Relaxed structures: HfZrSi2O8

Biaxial strain was applied to HfZrSi2O8 in the (001) plane. Positive strain is tensile. The atoms and the rest of the lattice relaxed, so that the only stress is the imposed one.

HfZrSi2O8 (I-4m2), -3% biaxial strain in the (001) plane, relaxed in LDA:
{"group": "I-4m2", "cell": {"a": 6.346, "c": 6.059}, "sites": [["Hf", "2c", 0, 0.5, 0.25], ["O", "8i", 0, 0.1871, 0.321], ["O", "8i", 0, 0.3143, 0.9303], ["Si", "2b", 0, 0, 0.5], ["Si", "2d", 0, 0.5, 0.75], ["Zr", "2a", 0, 0, 0]]}

HfZrSi2O8 (I-4m2), -1.5% biaxial strain in the (001) plane, relaxed in LDA:
{"group": "I-4m2", "cell": {"a": 6.444, "c": 5.989}, "sites": [["Hf", "2c", 0, 0.5, 0.25], ["O", "8i", 0, 0.1864, 0.3202], ["O", "8i", 0, 0.315, 0.9313], ["Si", "2b", 0, 0, 0.5], ["Si", "2d", 0, 0.5, 0.75], ["Zr", "2a", 0, 0, 0]]}

HfZrSi2O8 (I-4m2), +1.5% biaxial strain in the (001) plane, relaxed in LDA:
{"group": "I-4m2", "cell": {"a": 6.64, "c": 5.876}, "sites": [["Hf", "2c", 0, 0.5, 0.25], ["O", "8i", 0, 0.1843, 0.3185], ["O", "8i", 0, 0.317, 0.9331], ["Si", "2b", 0, 0, 0.5], ["Si", "2d", 0, 0.5, 0.75], ["Zr", "2a", 0, 0, 0]]}

HfZrSi2O8 (I-4m2), +3% biaxial strain in the (001) plane, relaxed in LDA:
{"group": "I-4m2", "cell": {"a": 6.738, "c": 5.83}, "sites": [["Hf", "2c", 0, 0.5, 0.25], ["O", "8i", 0, 0.1829, 0.3176], ["O", "8i", 0, 0.3185, 0.9341], ["Si", "2b", 0, 0, 0.5], ["Si", "2d", 0, 0.5, 0.75], ["Zr", "2a", 0, 0, 0]]}

HfZrSi2O8 (I-4m2), +3% biaxial strain in the (001) plane, other dimensions held, relaxed in LDA:
{"group": "I-4m2", "cell": {"a": 6.738, "c": 5.929}, "sites": [["Hf", "2c", 0, 0.5, 0.25], ["O", "8i", 0, 0.1824, 0.3175], ["O", "8i", 0, 0.319, 0.934], ["Si", "2b", 0, 0, 0.5], ["Si", "2d", 0, 0.5, 0.75], ["Zr", "2a", 0, 0, 0]]}
